Relaxed structures: HfTa4VC4

One point defect at a time was put into HfTa4VC4: V vacancy; V-on-Hf antisite; Ta vacancy (site 1 of 2). The perfect cell has 40 atoms. Its lattice was held, and the atoms relaxed.

HfTa4VC4 (R-3m), relaxed in r2SCAN:
{"group": "R-3m", "cell": {"a": 3.131, "c": 44.424}, "sites": [["C", "6c", 0, 0, 0.1985], ["C", "6c", 0, 0, 0.3065], ["Hf", "3b", 0, 0, 0.5], ["Ta", "6c", 0, 0, 0.1079], ["Ta", "6c", 0, 0, 0.3864], ["V", "3a", 0, 0, 0]]}

HfTa4VC4 (R-3m), relaxed in PBEsol:
{"group": "R-3m", "cell": {"a": 3.113, "c": 44.167}, "sites": [["C", "6c", 0, 0, 0.1985], ["C", "6c", 0, 0, 0.3067], ["Hf", "3b", 0, 0, 0.5], ["Ta", "6c", 0, 0, 0.108], ["Ta", "6c", 0, 0, 0.3862], ["V", "3a", 0, 0, 0]]}

A neutral V vacancy in HfTa4VC4 (R-3m), 40-atom cell, relaxed in r2SCAN:
{"group": "R-3m", "cell": {"a": 6.262, "c": 44.424}, "sites": [["C", "6c", 0, 0, 0.1986], ["C", "6c", 0, 0, 0.3071], ["C", "18h", 0, 0.5, 0.1987], ["C", "18h", 0.0118, 0.5059, 0.3061], ["Hf", "3b", 0, 0, 0.5], ["Hf", "9d", 0, 0.5, 0.5], ["Ta", "6c", 0, 0, 0.1077], ["Ta", "6c", 0, 0, 0.3877], ["Ta", "18h", 0.0011, 0.5005, 0.8922], ["Ta", "18h", 0.0068, 0.5034, 0.6152], ["V", "9e", 0, 0.5, 0]]}

A neutral V vacancy in HfTa4VC4 (R-3m), 40-atom cell, relaxed in PBEsol:
{"group": "R-3m", "cell": {"a": 6.227, "c": 44.167}, "sites": [["C", "6c", 0, 0, 0.1987], ["C", "6c", 0, 0, 0.3073], ["C", "18h", 0, 0.5, 0.1987], ["C", "18h", 0.0105, 0.5053, 0.3065], ["Hf", "3b", 0, 0, 0.5], ["Hf", "9d", 0, 0.5, 0.5], ["Ta", "6c", 0, 0, 0.1077], ["Ta", "6c", 0, 0, 0.3874], ["Ta", "18h", 0.001, 0.5005, 0.8922], ["Ta", "18h", 0.0068, 0.5034, 0.6153], ["V", "9e", 0, 0.5, 0]]}

A neutral V-on-Hf antisite in HfTa4VC4 (R-3m), 40-atom cell, relaxed in r2SCAN:
{"group": "R-3m", "cell": {"a": 6.262, "c": 44.424}, "sites": [["C", "6c", 0, 0, 0.1982], ["C", "6c", 0, 0, 0.3063], ["C", "18h", 0.0002, 0.5001, 0.6937], ["C", "18h", 0.0067, 0.5033, 0.1975], ["Hf", "9d", 0, 0.5, 0.5], ["Ta", "6c", 0, 0, 0.1092], ["Ta", "6c", 0, 0, 0.3867], ["Ta", "18h", 0.0001, 0.5, 0.6133], ["Ta", "18h", 0.0023, 0.5012, 0.1087], ["V", "3a", 0, 0, 0], ["V", "3b", 0, 0, 0.5], ["V", "9e", 0, 0.5, 0]]}

A neutral V-on-Hf antisite in HfTa4VC4 (R-3m), 40-atom cell, relaxed in PBEsol:
{"group": "R-3m", "cell": {"a": 6.227, "c": 44.167}, "sites": [["C", "6c", 0, 0, 0.1982], ["C", "6c", 0, 0, 0.3065], ["C", "18h", 0.0002, 0.5001, 0.6935], ["C", "18h", 0.0074, 0.5037, 0.1973], ["Hf", "9d", 0, 0.5, 0.5], ["Ta", "6c", 0, 0, 0.1093], ["Ta", "6c", 0, 0, 0.3866], ["Ta", "18h", 0.0001, 0.5001, 0.6134], ["Ta", "18h", 0.0022, 0.5011, 0.1087], ["V", "3a", 0, 0, 0], ["V", "3b", 0, 0, 0.5], ["V", "9e", 0, 0.5, 0]]}

A neutral Ta vacancy (site 1 of 2) in HfTa4VC4 (R-3m), 40-atom cell, relaxed in r2SCAN:
{"group": "R3m", "cell": {"a": 6.262, "c": 44.424}, "sites": [["C", "3a", 0, 0, 0.1991], ["C", "3a", 0, 0, 0.3053], ["C", "3a", 0, 0, 0.6935], ["C", "3a", 0, 0, 0.802], ["C", "9b", 0.0009, 0.5005, 0.8018], ["C", "9b", 0.0009, 0.5005, 0.6935], ["C", "9b", 0.0022, 0.5011, 0.3064], ["C", "9b", 0.0089, 0.5044, 0.1986], ["Hf", "3a", 0, 0, 0.4989], ["Hf", "9b", 0.0032, 0.5016, 0.5009], ["Ta", "3a", 0, 0, 0.1081], ["Ta", "3a", 0, 0, 0.3858], ["Ta", "3a", 0, 0, 0.6124], ["Ta", "9b", 0.0031, 0.5016, 0.6141], ["Ta", "9b", 0.1667, 0.3334, 0.72], ["Ta", "9b", 0.1673, 0.3345, 0.4415], ["Ta", "9b", 0.1707, 0.3415, 0.2243], ["V", "3a", 0, 0, 0.0006], ["V", "9b", 0.1699, 0.3398, 0.333]]}

A neutral Ta vacancy (site 1 of 2) in HfTa4VC4 (R-3m), 40-atom cell, relaxed in PBEsol:
{"group": "R3m", "cell": {"a": 6.227, "c": 44.167}, "sites": [["C", "3a", 0, 0, 0.198], ["C", "3a", 0, 0, 0.3067], ["C", "3a", 0, 0, 0.6944], ["C", "3a", 0, 0, 0.8009], ["C", "9b", 0.1669, 0.3338, 0.6401], ["C", "9b", 0.167, 0.3341, 0.5315], ["C", "9b", 0.1673, 0.3345, 0.0268], ["C", "9b", 0.1698, 0.3396, 0.1345], ["Hf", "3a", 0, 0, 0.5011], ["Hf", "9b", 0.1679, 0.3359, 0.8325], ["Ta", "3a", 0, 0, 0.3871], ["Ta", "3a", 0, 0, 0.6142], ["Ta", "3a", 0, 0, 0.8919], ["Ta", "9b", 0.0001, 0.5001, 0.6136], ["Ta", "9b", 0.0013, 0.5006, 0.8918], ["Ta", "9b", 0.0083, 0.5041, 0.1089], ["Ta", "9b", 0.1678, 0.3357, 0.7193], ["V", "3a", 0, 0, 0.9997], ["V", "9b", 0.0043, 0.5022, 0.0003]]}
